Relaxed structures: CuTa2O6

In CuTa2O6, one Cu atom in 4 was replaced by Co, Ag or Au. All runs used one cell of 36 atoms, in which the atoms and the lattice relaxed.

CuTa2O6 (Imm2), spin-polarized, relaxed in r2SCAN:
{"group": "Imm2", "cell": {"a": 5.654, "b": 7.418, "c": 5.177}, "sites": [["Cu", "2a", 0, 0, 0.9956], ["O", "2a", 0, 0, 0.5651], ["O", "2b", 0, 0.5, 0.3055], ["O", "8e", 0.2246, 0.1853, 0.126], ["Ta", "4d", 0, 0.2534, 0.4182]]}

CuTa2O6 (Imm2), spin-polarized, relaxed in PBEsol:
{"group": "Imm2", "cell": {"a": 5.671, "b": 7.388, "c": 5.162}, "sites": [["Cu", "2a", 0, 0, 0.9966], ["O", "2a", 0, 0, 0.5716], ["O", "2b", 0, 0.5, 0.3085], ["O", "8e", 0.2239, 0.1859, 0.1245], ["Ta", "4d", 0, 0.2516, 0.4159]]}

Co substituting for Cu in CuTa2O6 (Imm2), 1 in 4, spin-polarized, relaxed in r2SCAN:
{"group": "Fmm2", "cell": {"a": 11.294, "b": 14.877, "c": 10.34}, "sites": [["Co", "4a", 0, 0, 0.9772], ["Cu", "4a", 0, 0, 0.5002], ["Cu", "8b", 0.25, 0.25, 0.2485], ["O", "4a", 0, 0, 0.2818], ["O", "4a", 0, 0, 0.7839], ["O", "8b", 0.25, 0.25, 0.0326], ["O", "8c", 0, 0.2497, 0.1513], ["O", "8d", 0.2489, 0, 0.9031], ["O", "16e", 0.1125, 0.0924, 0.0643], ["O", "16e", 0.1125, 0.0923, 0.5636], ["O", "16e", 0.1371, 0.1575, 0.814], ["O", "16e", 0.1374, 0.1574, 0.3135], ["Ta", "8c", 0, 0.1257, 0.21], ["Ta", "8c", 0, 0.1294, 0.7077], ["Ta", "16e", 0.249, 0.1232, 0.9604]]}

Co substituting for Cu in CuTa2O6 (Imm2), 1 in 4, spin-polarized, relaxed in PBEsol:
{"group": "Fmm2", "cell": {"a": 11.315, "b": 14.857, "c": 10.256}, "sites": [["Co", "4a", 0, 0, 0.9727], ["Cu", "4a", 0, 0, 0.5036], ["Cu", "8b", 0.25, 0.25, 0.242], ["O", "4a", 0, 0, 0.2855], ["O", "4a", 0, 0, 0.7933], ["O", "8b", 0.25, 0.25, 0.0355], ["O", "8c", 0, 0.2481, 0.1489], ["O", "8d", 0.2498, 0, 0.9034], ["O", "16e", 0.1103, 0.0892, 0.0622], ["O", "16e", 0.1135, 0.0928, 0.5656], ["O", "16e", 0.1351, 0.1579, 0.8165], ["O", "16e", 0.1374, 0.156, 0.3131], ["Ta", "8c", 0, 0.1238, 0.21], ["Ta", "8c", 0, 0.1325, 0.7069], ["Ta", "16e", 0.2496, 0.1238, 0.9587]]}

Ag substituting for Cu in CuTa2O6 (Imm2), 1 in 4, spin-polarized, relaxed in r2SCAN:
{"group": "Fmm2", "cell": {"a": 11.093, "b": 15.002, "c": 10.851}, "sites": [["Ag", "4a", 0, 0, 0.9456], ["Cu", "4a", 0, 0, 0.5148], ["Cu", "8b", 0.25, 0.25, 0.2772], ["O", "4a", 0, 0, 0.2721], ["O", "4a", 0, 0, 0.7472], ["O", "8b", 0.25, 0.25, 0.0083], ["O", "8c", 0, 0.2489, 0.152], ["O", "8d", 0.2462, 0, 0.905], ["O", "16e", 0.1131, 0.0945, 0.5622], ["O", "16e", 0.1207, 0.0992, 0.0754], ["O", "16e", 0.136, 0.1582, 0.3154], ["O", "16e", 0.1364, 0.1559, 0.8131], ["Ta", "8c", 0, 0.1236, 0.209], ["Ta", "8c", 0, 0.1328, 0.7043], ["Ta", "16e", 0.2479, 0.1219, 0.9644]]}

Ag substituting for Cu in CuTa2O6 (Imm2), 1 in 4, spin-polarized, relaxed in PBEsol:
{"group": "Fmm2", "cell": {"a": 11.098, "b": 14.969, "c": 10.831}, "sites": [["Ag", "4a", 0, 0, 0.9488], ["Cu", "4a", 0, 0, 0.5167], ["Cu", "8b", 0.25, 0.25, 0.2775], ["O", "4a", 0, 0, 0.2721], ["O", "4a", 0, 0, 0.7498], ["O", "8b", 0.25, 0.25, 0.0102], ["O", "8c", 0, 0.249, 0.1528], ["O", "8d", 0.2473, 0, 0.9048], ["O", "16e", 0.1127, 0.0945, 0.5619], ["O", "16e", 0.1205, 0.0994, 0.0747], ["O", "16e", 0.1362, 0.1582, 0.3152], ["O", "16e", 0.1371, 0.156, 0.8127], ["Ta", "8c", 0, 0.1234, 0.2078], ["Ta", "8c", 0, 0.1318, 0.7043], ["Ta", "16e", 0.2481, 0.1222, 0.963]]}

Au substituting for Cu in CuTa2O6 (Imm2), 1 in 4, spin-polarized, relaxed in r2SCAN:
{"group": "Fmm2", "cell": {"a": 11.323, "b": 14.923, "c": 10.569}, "sites": [["Au", "4a", 0, 0, 0.0236], ["Cu", "4a", 0, 0, 0.5029], ["Cu", "8b", 0.25, 0.25, 0.2306], ["O", "4a", 0, 0, 0.2843], ["O", "4a", 0, 0, 0.762], ["O", "8b", 0.25, 0.25, 0.029], ["O", "8c", 0, 0.2489, 0.1551], ["O", "8d", 0.2469, 0, 0.9089], ["O", "16e", 0.1127, 0.0949, 0.5608], ["O", "16e", 0.1144, 0.0986, 0.0649], ["O", "16e", 0.1355, 0.1575, 0.3163], ["O", "16e", 0.1359, 0.1544, 0.8136], ["Ta", "8c", 0, 0.1267, 0.7104], ["Ta", "8c", 0, 0.1296, 0.2166], ["Ta", "16e", 0.2458, 0.125, 0.4541]]}

Au substituting for Cu in CuTa2O6 (Imm2), 1 in 4, spin-polarized, relaxed in PBEsol:
{"group": "Fmm2", "cell": {"a": 11.371, "b": 14.865, "c": 10.498}, "sites": [["Au", "4a", 0, 0, 0.0225], ["Cu", "4a", 0, 0, 0.4986], ["Cu", "8b", 0.25, 0.25, 0.2367], ["O", "4a", 0, 0, 0.2882], ["O", "4a", 0, 0, 0.7683], ["O", "8b", 0.25, 0.25, 0.033], ["O", "8c", 0, 0.2491, 0.1564], ["O", "8d", 0.2463, 0, 0.9108], ["O", "16e", 0.1123, 0.0953, 0.5602], ["O", "16e", 0.1134, 0.0992, 0.0636], ["O", "16e", 0.1362, 0.1573, 0.3148], ["O", "16e", 0.137, 0.1543, 0.8118], ["Ta", "8c", 0, 0.1255, 0.7076], ["Ta", "8c", 0, 0.1289, 0.2152], ["Ta", "16e", 0.2463, 0.1258, 0.4536]]}
